Relaxed structures: CoNiSi2

Films of CoNiSi2 with (010) faces were cut to different thicknesses. Each has the bulk's composition, and bare surfaces. Indices refer to the conventional cell of the ordered crystal (Pmc21). The in-plane lattice was held at the bulk's, and all atoms relaxed.

CoNiSi2 (Pmc21), relaxed in PBE (VASP):
{"group": "Pmc2_1", "cell": {"a": 3.128, "b": 5.829, "c": 5.246}, "sites": [["Co", "2b", 0.5, 0.4432, 0.4936], ["Ni", "2a", 0, 0.0564, 0.5037], ["Si", "2a", 0, 0.3278, 0.1852], ["Si", "2b", 0.5, 0.1868, 0.8175]]}

The (010) surface of CoNiSi2 (Pmc21), 5.8 Å film, relaxed in PBE (VASP):
8
Lattice="5.2459 0 0 0 3.1278 0 0 0 18.1623" pbc="T T F"
Co 5.124 1.564 6.653
Si 3.648 0 7.203
Si 1.667 1.564 7.936
Ni 0.054 0 8.81
Ni 2.677 0 9.352
Si 4.29 1.564 10.227
Si 1.025 0 10.959
Co 2.501 1.564 11.509

The (010) surface of CoNiSi2 (Pmc21), 11.6 Å film, relaxed in PBE (VASP):
16
Lattice="5.2459 0 0 0 3.1278 0 0 0 23.9856" pbc="T T F"
Co 5.109 1.564 6.648
Si 3.626 0 7.196
Si 1.648 1.564 7.953
Ni 0.041 0 8.782
Ni 2.656 0 9.389
Si 4.301 1.564 10.17
Si 0.994 0 10.987
Co 2.609 1.564 11.667
Co 5.232 1.564 12.318
Si 3.617 0 12.999
Si 1.678 1.564 13.815
Ni 0.033 0 14.597
Ni 2.664 0 15.204
Si 4.271 1.564 16.033
Si 1.003 0 16.79
Co 2.486 1.564 17.337

The (010) surface of CoNiSi2 (Pmc21), 17.5 Å film, relaxed in PBE (VASP):
24
Lattice="5.2459 0 0 0 3.1278 0 0 0 29.8088" pbc="T T F"
Co 5.102 1.564 6.646
Si 3.618 0 7.194
Si 1.64 1.564 7.954
Ni 0.033 0 8.78
Ni 2.65 0 9.386
Si 4.297 1.564 10.175
Si 0.99 0 10.988
Co 2.603 1.564 11.662
Co 5.227 1.564 12.32
Si 3.605 0 12.996
Si 1.677 1.564 13.82
Ni 0.033 0 14.574
Ni 2.656 0 15.235
Si 4.3 1.564 15.988
Si 0.982 0 16.813
Co 2.604 1.564 17.489
Co 5.226 1.564 18.147
Si 3.613 0 18.821
Si 1.674 1.564 19.634
Ni 0.027 0 20.423
Ni 2.656 0 21.029
Si 4.263 1.564 21.855
Si 0.995 0 22.614
Co 2.479 1.564 23.163
